Computed properties of Ta2Pb (Cmcm)

This crystal was derived from Ti2In (Cmcm) by replacing In by Pb, then replacing Ti by Ta.

Our DFT code relaxed the cell in r2SCAN, with our DFT code's soft PAW datasets, plane waves to 500 eV, Gaussian smearing of 0.1 eV. A copy was also relaxed with the hybrid HSE06 (our DFT code), PBEsol (our DFT code) and the machine-learned potential MACE-MPA-0.

Computing times, on virtual CPUs of a shared AMD EPYC server
Method | k-points | One run
r2SCAN (our DFT code) | 11×9×11 | 2 min on 1 CPU
PBEsol (our DFT code) | 11×9×11 | 77 s on 1 CPU
LAK (VASP) | 11×9×11 | not given
HSE06 (our DFT code) | 9×7×9 | 82 s on 8 CPUs
MACE-MPA-0 | n/a | under 1 s on 1 CPU
One run is the wall time to compute the 6-atom cell from scratch, at fixed geometry with those k-points, plus any analysis of its bands, orbitals and charges, which differs between methods.

HSE06 tends to make a metal's bands too wide and its moments too large, so a GGA is often nearer to measurement. The density of states is a broadened average over interpolated bands, and can be 20% or more from the value at the Fermi level itself.

Property | r2SCAN | HSE06 | PBEsol | MACE-MPA-0
Formation energy (eV/atom) | 0.315 | 0.258 | 0.329 | 0.378
Volume per atom (Å³) | 19.63 | 19.51 | 19.27 | 19.78
Bulk modulus (GPa) | n/a | 170 | 166 | 185
Density of states at E_F (states/eV per atom) | 0.47 | 0.34 | 0.55 | n/a
Shear modulus (GPa) | n/a | 77 | 73 | 64
Debye temperature from elasticity (K) | n/a | 270 | 263 | 248
Highest phonon at Γ (cm⁻¹) | 168 | 172 | 166 | 135

It has no band gap in r2SCAN, and the states at the Fermi level are mainly Ta d. It has none in HSE06 either. The force field EAM has no result, as it relaxes the crystal to another structure.

At 0 K, r2SCAN finds no imaginary vibration at the zone centre. In r2SCAN it is unstable against its elements.

The crystal is orthorhombic (Cmcm). Its primitive cell in POSCAR format:
Ta2Pb
1.0
0.7614 -3.5439 0
0 0 4.7391
-6.3215 -3.2119 0
Ta Pb
4 2
Direct
0.0736 0.75 0.8528
0.9264 0.25 0.1472
0.7368 0.75 0.5264
0.2632 0.25 0.4736
0.4045 0.75 0.1911
0.5955 0.25 0.8089